Relaxed structures: Ge3Si5

Hydrostatic pressure was applied to Ge3Si5. The atoms and the lattice relaxed at each pressure.

Ge3Si5 (Cm), relaxed in r2SCAN (VASP):
{"group": "Cm", "cell": {"a": 14.501, "b": 3.889, "c": 6.726, "beta": 117.62}, "sites": [["Ge", "2a", 0.0344, 0, 0.6977], ["Ge", "2a", 0.2785, 0, 0.6106], ["Ge", "2a", 0.4686, 0, 0.8049], ["Si", "2a", 0.0309, 0.5, 0.201], ["Si", "2a", 0.2158, 0.5, 0.3784], ["Si", "2a", 0.2214, 0, 0.8921], ["Si", "2a", 0.2823, 0.5, 0.1165], ["Si", "2a", 0.4682, 0.5, 0.2988]]}

Ge3Si5 (Cm), relaxed in PBE (VASP):
{"group": "Cm", "cell": {"a": 14.636, "b": 3.929, "c": 6.797, "beta": 117.63}, "sites": [["Ge", "2a", 0.0351, 0, 0.6977], ["Ge", "2a", 0.2777, 0, 0.6096], ["Ge", "2a", 0.4687, 0, 0.8052], ["Si", "2a", 0.0306, 0.5, 0.2014], ["Si", "2a", 0.215, 0.5, 0.3764], ["Si", "2a", 0.2223, 0, 0.8944], ["Si", "2a", 0.2825, 0.5, 0.1172], ["Si", "2a", 0.4682, 0.5, 0.2982]]}

Ge3Si5 (Cm), at 2 GPa, relaxed in r2SCAN (VASP):
{"group": "Cm", "cell": {"a": 14.399, "b": 3.861, "c": 6.677, "beta": 117.62}, "sites": [["Ge", "2a", 0.0345, 0, 0.6978], ["Ge", "2a", 0.2784, 0, 0.6106], ["Ge", "2a", 0.4685, 0, 0.8047], ["Si", "2a", 0.0309, 0.5, 0.201], ["Si", "2a", 0.2158, 0.5, 0.3783], ["Si", "2a", 0.2214, 0, 0.8922], ["Si", "2a", 0.2823, 0.5, 0.1166], ["Si", "2a", 0.4681, 0.5, 0.2989]]}

Ge3Si5 (Cm), at 2 GPa, relaxed in LDA (GPAW):
{"group": "Cm", "cell": {"a": 14.303, "b": 3.838, "c": 6.634, "beta": 117.61}, "sites": [["Ge", "2a", 0.0315, 0.5, 0.1956], ["Ge", "2a", 0.2216, 0.5, 0.3896], ["Ge", "2a", 0.4655, 0.5, 0.302], ["Si", "2a", 0.0319, 0, 0.7012], ["Si", "2a", 0.2176, 0, 0.8832], ["Si", "2a", 0.2784, 0.5, 0.1073], ["Si", "2a", 0.2844, 0, 0.6221], ["Si", "2a", 0.4692, 0, 0.799]]}

Ge3Si5 (Cm), at 4 GPa, relaxed in r2SCAN (VASP):
{"group": "Cm", "cell": {"a": 14.308, "b": 3.835, "c": 6.632, "beta": 117.61}, "sites": [["Ge", "2a", 0.0346, 0, 0.6978], ["Ge", "2a", 0.2784, 0, 0.6105], ["Ge", "2a", 0.4684, 0, 0.8046], ["Si", "2a", 0.0309, 0.5, 0.2011], ["Si", "2a", 0.2157, 0.5, 0.3782], ["Si", "2a", 0.2214, 0, 0.8922], ["Si", "2a", 0.2824, 0.5, 0.1167], ["Si", "2a", 0.4681, 0.5, 0.2988]]}

Ge3Si5 (Cm), at 4 GPa, relaxed in LDA (GPAW):
{"group": "Cm", "cell": {"a": 14.213, "b": 3.812, "c": 6.59, "beta": 117.6}, "sites": [["Ge", "2a", 0.0316, 0.5, 0.1957], ["Ge", "2a", 0.2216, 0.5, 0.3897], ["Ge", "2a", 0.4653, 0.5, 0.3019], ["Si", "2a", 0.0319, 0, 0.7012], ["Si", "2a", 0.2175, 0, 0.8831], ["Si", "2a", 0.2783, 0.5, 0.1072], ["Si", "2a", 0.2845, 0, 0.6223], ["Si", "2a", 0.4693, 0, 0.7989]]}

Ge3Si5 (Cm), at 6 GPa, relaxed in r2SCAN (VASP):
{"group": "Cm", "cell": {"a": 14.223, "b": 3.811, "c": 6.59, "beta": 117.6}, "sites": [["Ge", "2a", 0.0347, 0, 0.6979], ["Ge", "2a", 0.2784, 0, 0.6105], ["Ge", "2a", 0.4683, 0, 0.8045], ["Si", "2a", 0.0309, 0.5, 0.201], ["Si", "2a", 0.2156, 0.5, 0.3781], ["Si", "2a", 0.2215, 0, 0.8923], ["Si", "2a", 0.2825, 0.5, 0.1169], ["Si", "2a", 0.4681, 0.5, 0.2989]]}

Ge3Si5 (Cm), at 6 GPa, relaxed in LDA (GPAW):
{"group": "Cm", "cell": {"a": 14.13, "b": 3.789, "c": 6.549, "beta": 117.59}, "sites": [["Ge", "2a", 0.0348, 0, 0.6983], ["Ge", "2a", 0.2784, 0, 0.6101], ["Ge", "2a", 0.4683, 0, 0.8042], ["Si", "2a", 0.0307, 0.5, 0.2011], ["Si", "2a", 0.2154, 0.5, 0.3775], ["Si", "2a", 0.2218, 0, 0.8929], ["Si", "2a", 0.2826, 0.5, 0.117], ["Si", "2a", 0.4681, 0.5, 0.2989]]}

Ge3Si5 (Cm), at 8 GPa, relaxed in r2SCAN (VASP):
{"group": "Cm", "cell": {"a": 14.146, "b": 3.789, "c": 6.552, "beta": 117.59}, "sites": [["Ge", "2a", 0.0318, 0.5, 0.1957], ["Ge", "2a", 0.2216, 0.5, 0.3896], ["Ge", "2a", 0.4652, 0.5, 0.302], ["Si", "2a", 0.0319, 0, 0.7011], ["Si", "2a", 0.2174, 0, 0.883], ["Si", "2a", 0.2785, 0.5, 0.1076], ["Si", "2a", 0.2844, 0, 0.622], ["Si", "2a", 0.4691, 0, 0.799]]}

Ge3Si5 (Cm), at 8 GPa, relaxed in PBE (VASP):
{"group": "Cm", "cell": {"a": 14.24, "b": 3.818, "c": 6.603, "beta": 117.59}, "sites": [["Ge", "2a", 0.0357, 0, 0.6983], ["Ge", "2a", 0.2775, 0, 0.6089], ["Ge", "2a", 0.4682, 0, 0.8046], ["Si", "2a", 0.0304, 0.5, 0.2014], ["Si", "2a", 0.2145, 0.5, 0.3755], ["Si", "2a", 0.2227, 0, 0.8949], ["Si", "2a", 0.2829, 0.5, 0.1178], ["Si", "2a", 0.468, 0.5, 0.2984]]}
